Computed properties of Ge9Si (I-4m2)

The starting structure is that of Ge (Fd-3m), with 1/10 of the Ge replaced by Si in one ordered arrangement.

How was it computed?
Structure relaxed by PBEsol in our DFT code. Also run on that structure: the hybrid r2SCANh (our DFT code). Relaxed separately: the machine-learned potential PET-OMAD-S.

Computing times, on virtual CPUs of a shared Intel Xeon (Granite Rapids) server
Method | k-points | One run
PBEsol (our DFT code) | 6×6×6 | 1.9 min on 1 CPU
r2SCAN+rVV10 (VASP) | 6×6×6 | not given
r2SCANh (our DFT code) | 3×3×3 | 4.9 min on 2 CPUs
PET-OMAD-S | n/a | under 1 s on 1 CPU
One run is the wall time to compute the 10-atom cell from scratch, at fixed geometry with those k-points, plus any analysis of its bands, orbitals and charges, which differs between methods.

The r2SCANh k-mesh misses a band edge, which was reached by a step of 0.22 eV along the PBEsol bands. A review of the runs doubts the band gap from PBEsol (our DFT code), as a threshold in the analysis may have set a very small gap to zero, or decided whether a gap counts as direct.

What does the calculation predict?
Band gap (eV): PBEsol gives 0.22, r2SCANh gives 0.94
Formation energy (eV/atom): PBEsol gives 0.010, PET-OMAD-S gives 0.004
Volume per atom (Å³): PBEsol gives 22.50, PET-OMAD-S gives 22.46
Bulk modulus (GPa): PBEsol gives 70, PET-OMAD-S gives 67

The PBEsol gap is so narrow that the bands may be crossed or inverted. The tight-binding model GFN1-xTB disagrees on the volume per atom, giving 24.14 Å³.

What is known of its stability?
At 0 K, PBEsol finds no imaginary vibration at the zone centre.

Where are the atoms?
The crystal is tetragonal (I-4m2). Its primitive cell in JSON:
{"lattice_angstrom": [[-4.0007, 0.0, 0.0], [0.0, 0.0, -4.0007], [-2.0003, -14.0589, 2.0003]], "species": ["Si", "Ge", "Ge", "Ge", "Ge", "Ge", "Ge", "Ge", "Ge", "Ge"], "fractional": [[0.25, 0.25, 0.5], [0.6008, 0.3992, 0.7983], [0.0504, 0.4496, 0.8992], [0.0, 0.0, 0.0], [0.4496, 0.0504, 0.1008], [0.3992, 0.6008, 0.2017], [0.8488, 0.6512, 0.3024], [0.7982, 0.2018, 0.4036], [0.2018, 0.7982, 0.5964], [0.6512, 0.8488, 0.6976]]}